Trigonal Ta3IrNi3Si5 from first principles

This crystal was modelled from V3RuNi3Si5 (R3m; itself made from NiSi2 by substitution) by replacing Ru by Ir, then replacing V by Ta.

Structure relaxed by PBEsol in the program VASP. Also run on that structure: r2SCAN (VASP). Relaxed separately: the machine-learned potential MACE-MPA-0.

Computing times, on virtual CPUs of a shared Intel Xeon server
Method | k-points | One run
PBEsol (VASP) | 9×9×9 | 2.7 min on 6 CPUs
r2SCAN (VASP) | 9×9×9 | 6.4 min on 8 CPUs
v2-sregTM (VASP) | 9×9×9 | 5.7 min on 8 CPUs
MACE-MPA-0 | n/a | under 1 s on 1 CPU
One run is the wall time to compute the 12-atom cell from scratch, at fixed geometry with those k-points, plus any analysis of its bands, orbitals and charges, which differs between methods.

The properties listed below are for a state with no moment on Ni. The density of states is a broadened average over interpolated bands, and can be 20% or more from the value at the Fermi level itself.

{"space_group": "R3m (No. 160, hexagonal axes)", "abc_angstrom": [3.901, 3.901, 40.918], "angles": [90, 90, 120], "sites": [["Si", "3a", 0, 0, 0.6906], ["Si", "3a", 0, 0, 0.4369], ["Si", "3a", 0, 0, 0.8118], ["Si", "3a", 0, 0, 0.9384], ["Si", "3a", 0, 0, 0.31], ["Ta", "3a", 0, 0, 0.0637], ["Ta", "3a", 0, 0, 0.185], ["Ta", "3a", 0, 0, 0.5633], ["Ni", "3a", 0, 0, 0.7524], ["Ni", "3a", 0, 0, 0.4926], ["Ni", "3a", 0, 0, 0.2545], ["Ir", "3a", 0, 0, 0.0009]]}

Property | PBEsol | MACE-MPA-0 | r2SCAN
Formation energy (eV/atom) | −0.361 | −0.265 | n/a
Volume per atom (Å³) | 14.98 | 15.43 | n/a
Bulk modulus (GPa) | n/a | 170 | n/a
Density of states within 0.4 eV of E_F (states/eV per atom) | 0.44 | n/a | 0.38

It has no band gap in PBEsol.

At 0 K, MACE-MPA-0 finds no imaginary vibration in a supercell of 48 atoms.